Relaxed structures: ScN

One point defect at a time was put into strained ScN: N vacancy; Sc vacancy. The perfect cell has 32 atoms. Its lattice was held, and the atoms relaxed.

ScN (I4/mmm), under -3% of biaxial strain in the (001) plane, relaxed in PBE (Quantum ESPRESSO):
{"group": "I4/mmm", "cell": {"a": 3.094, "c": 4.588}, "sites": [["N", "2b", 0, 0, 0.5], ["Sc", "2a", 0, 0, 0]]}

A neutral N vacancy in ScN (I4/mmm), under -3% of biaxial strain in the (001) plane, 32-atom cell, relaxed in PBE (Quantum ESPRESSO):
{"group": "I4/mmm", "cell": {"a": 8.75, "c": 9.176}, "sites": [["N", "2b", 0, 0, 0.5], ["N", "4c", 0, 0.5, 0], ["N", "8h", 0.2486, 0.2486, 0], ["N", "16n", 0, 0.2491, 0.2487], ["Sc", "4d", 0, 0.5, 0.25], ["Sc", "4e", 0, 0, 0.2594], ["Sc", "8f", 0.25, 0.25, 0.25], ["Sc", "8i", 0, 0.2558, 0], ["Sc", "8j", 0, 0.2503, 0.5]]}

A neutral Sc vacancy in ScN (I4/mmm), under -3% of biaxial strain in the (001) plane, 32-atom cell, relaxed in PBE (Quantum ESPRESSO):
{"group": "I4/mmm", "cell": {"a": 8.75, "c": 9.176}, "sites": [["N", "4d", 0, 0.5, 0.25], ["N", "4e", 0, 0, 0.2669], ["N", "8f", 0.25, 0.25, 0.25], ["N", "8i", 0, 0.2604, 0], ["N", "8j", 0, 0.251, 0.5], ["Sc", "2b", 0, 0, 0.5], ["Sc", "4c", 0, 0.5, 0], ["Sc", "8h", 0.2455, 0.2455, 0], ["Sc", "16n", 0, 0.2467, 0.2474]]}
